Relaxed structures: NbIrCuAl

In NbIrCuAl, every Cu atom was replaced by Co, Ni or Ag. Each began in the structure of NbIrCuAl, and the atoms and the lattice relaxed within its symmetry.

NbIrCuAl (P42/mmc), relaxed in PBEsol (VASP):
{"group": "P4_2/mmc", "cell": {"a": 4.496, "c": 5.739}, "sites": [["Al", "2e", 0, 0, 0.25], ["Cu", "2d", 0, 0.5, 0.5], ["Ir", "2c", 0, 0.5, 0], ["Nb", "2f", 0.5, 0.5, 0.25]]}

NbIrCuAl (P42/mmc), relaxed in OFR2 (VASP):
{"group": "P4_2/mmc", "cell": {"a": 4.514, "c": 5.701}, "sites": [["Al", "2e", 0, 0, 0.25], ["Cu", "2d", 0, 0.5, 0.5], ["Ir", "2c", 0, 0.5, 0], ["Nb", "2f", 0.5, 0.5, 0.25]]}

NbIrCoAl (P42/mmc), spin-polarized, relaxed in PBEsol (VASP):
{"group": "P4_2/mmc", "cell": {"a": 4.325, "c": 6.017}, "sites": [["Al", "2e", 0, 0, 0.25], ["Co", "2d", 0, 0.5, 0.5], ["Ir", "2c", 0, 0.5, 0], ["Nb", "2f", 0.5, 0.5, 0.25]]}

NbIrNiAl (P42/mmc), unstable to distortion according to a learned potential, relaxed in PBEsol (VASP):
{"group": "P4_2/mmc", "cell": {"a": 4.478, "c": 5.633}, "sites": [["Al", "2e", 0, 0, 0.25], ["Ir", "2c", 0, 0.5, 0], ["Nb", "2f", 0.5, 0.5, 0.25], ["Ni", "2d", 0, 0.5, 0.5]]}

NbIrAgAl (P42/mmc), unstable to distortion according to a learned potential, relaxed in PBEsol (VASP):
{"group": "P4_2/mmc", "cell": {"a": 4.671, "c": 5.745}, "sites": [["Ag", "2d", 0, 0.5, 0.5], ["Al", "2e", 0, 0, 0.25], ["Ir", "2c", 0, 0.5, 0], ["Nb", "2f", 0.5, 0.5, 0.25]]}

NbIrAgAl (P42/mmc), unstable to distortion according to a learned potential, relaxed in OFR2 (VASP):
{"group": "P4_2/mmc", "cell": {"a": 4.675, "c": 5.749}, "sites": [["Ag", "2d", 0, 0.5, 0.5], ["Al", "2e", 0, 0, 0.25], ["Ir", "2c", 0, 0.5, 0], ["Nb", "2f", 0.5, 0.5, 0.25]]}

NbIrAgAl (P42/mmc), held on the lattice of NbIrCuAl, relaxed in r2SCAN (VASP):
{"group": "P4_2/mmc", "cell": {"a": 4.507, "c": 5.786}, "sites": [["Ag", "2d", 0, 0.5, 0.5], ["Al", "2e", 0, 0, 0.25], ["Ir", "2c", 0, 0.5, 0], ["Nb", "2f", 0.5, 0.5, 0.25]]}

NbIrAgAl (P42/mmc), held on the lattice of NbIrCuAl, relaxed in PBEsol (VASP):
{"group": "P4_2/mmc", "cell": {"a": 4.496, "c": 5.738}, "sites": [["Ag", "2d", 0, 0.5, 0.5], ["Al", "2e", 0, 0, 0.25], ["Ir", "2c", 0, 0.5, 0], ["Nb", "2f", 0.5, 0.5, 0.25]]}
